Relaxed structures: LiZnP

The amount of Ga in LiZnP was varied, by putting it in place of one Zn atom in cells of 48, 24 and 12 atoms. In each cell the atoms and the lattice relaxed.

LiZnP (F-43m), relaxed in PW91 (ABINIT):
{"group": "F-43m", "cell": {"a": 5.748}, "sites": [["Li", "4c", 0.25, 0.25, 0.25], ["P", "4a", 0, 0, 0], ["Zn", "4d", 0.25, 0.25, 0.75]]}

LiZnP (F-43m), relaxed in PBE+D3 (SIESTA):
{"group": "F-43m", "cell": {"a": 5.697}, "sites": [["Li", "4d", 0.25, 0.25, 0.75], ["P", "4a", 0, 0, 0], ["Zn", "4c", 0.25, 0.25, 0.25]]}

Ga substituting for Zn in LiZnP (F-43m), 6.25% Ga, spin-polarized, relaxed in PBEsol (Quantum ESPRESSO):
{"group": "I-43m", "cell": {"a": 11.352}, "sites": [["Ga", "2a", 0, 0, 0], ["Li", "8c", 0.2474, 0.2474, 0.7526], ["Li", "12d", 0, 0.25, 0.5], ["Li", "12e", 0, 0, 0.2523], ["P", "8c", 0.1268, 0.1268, 0.1268], ["P", "24g", 0.1247, 0.3751, 0.3751], ["Zn", "6b", 0, 0, 0.5], ["Zn", "24g", 0.0002, 0.2507, 0.7493]]}

Ga substituting for Zn in LiZnP (F-43m), 6.25% Ga, spin-polarized, relaxed in PBE+D3 (SIESTA):
{"group": "I-43m", "cell": {"a": 11.424}, "sites": [["Ga", "2a", 0, 0, 0], ["Li", "8c", 0.2473, 0.2473, 0.7527], ["Li", "12d", 0, 0.25, 0.5], ["Li", "12e", 0, 0, 0.2521], ["P", "8c", 0.1272, 0.1272, 0.1272], ["P", "24g", 0.1248, 0.3752, 0.3752], ["Zn", "6b", 0, 0, 0.5], ["Zn", "24g", 0, 0.2507, 0.2507]]}

Ga substituting for Zn in LiZnP (F-43m), 12.5% Ga, relaxed in PBEsol (Quantum ESPRESSO):
{"group": "F-43m", "cell": {"a": 11.383}, "sites": [["Ga", "4c", 0.25, 0.25, 0.25], ["Li", "4a", 0, 0, 0], ["Li", "4b", 0, 0, 0.5], ["Li", "24g", 0.0023, 0.25, 0.75], ["P", "16e", 0.1241, 0.1241, 0.3759], ["P", "16e", 0.1248, 0.1248, 0.8752], ["Zn", "4d", 0.25, 0.25, 0.75], ["Zn", "24f", 0, 0, 0.2492]]}

Ga substituting for Zn in LiZnP (F-43m), 12.5% Ga, relaxed in PBE+D3 (SIESTA):
{"group": "F-43m", "cell": {"a": 11.446}, "sites": [["Ga", "4c", 0.25, 0.25, 0.25], ["Li", "4a", 0, 0, 0], ["Li", "4b", 0, 0, 0.5], ["Li", "24g", 0.0024, 0.25, 0.75], ["P", "16e", 0.1239, 0.1239, 0.3761], ["P", "16e", 0.1248, 0.1248, 0.8752], ["Zn", "4d", 0.25, 0.25, 0.75], ["Zn", "24f", 0, 0, 0.2497]]}

Ga substituting for Zn in LiZnP (F-43m), 25% Ga, relaxed in PBEsol (Quantum ESPRESSO) (doubtful):
{"group": "P-43m", "cell": {"a": 5.737}, "sites": [["Ga", "1a", 0, 0, 0], ["Li", "1b", 0.5, 0.5, 0.5], ["Li", "3d", 0, 0, 0.5], ["P", "4e", 0.2535, 0.2535, 0.2535], ["Zn", "3c", 0, 0.5, 0.5]]}

Ga substituting for Zn in LiZnP (F-43m), 25% Ga, relaxed in PW91 (ABINIT):
{"group": "P-43m", "cell": {"a": 5.832}, "sites": [["Ga", "1a", 0, 0, 0], ["Li", "1b", 0.5, 0.5, 0.5], ["Li", "3d", 0, 0, 0.5], ["P", "4e", 0.2543, 0.2543, 0.2543], ["Zn", "3c", 0, 0.5, 0.5]]}

Ga substituting for Zn in LiZnP (F-43m), 25% Ga, relaxed in r2SCAN (VASP):
{"group": "P-43m", "cell": {"a": 5.768}, "sites": [["Ga", "1a", 0, 0, 0], ["Li", "1b", 0.5, 0.5, 0.5], ["Li", "3d", 0, 0, 0.5], ["P", "4e", 0.2537, 0.2537, 0.2537], ["Zn", "3c", 0, 0.5, 0.5]]}

Ga substituting for Zn in LiZnP (F-43m), 25% Ga, relaxed in PBE+D3 (SIESTA):
{"group": "P-43m", "cell": {"a": 5.769}, "sites": [["Ga", "1a", 0, 0, 0], ["Li", "1b", 0.5, 0.5, 0.5], ["Li", "3d", 0, 0, 0.5], ["P", "4e", 0.2537, 0.2537, 0.2537], ["Zn", "3c", 0, 0.5, 0.5]]}
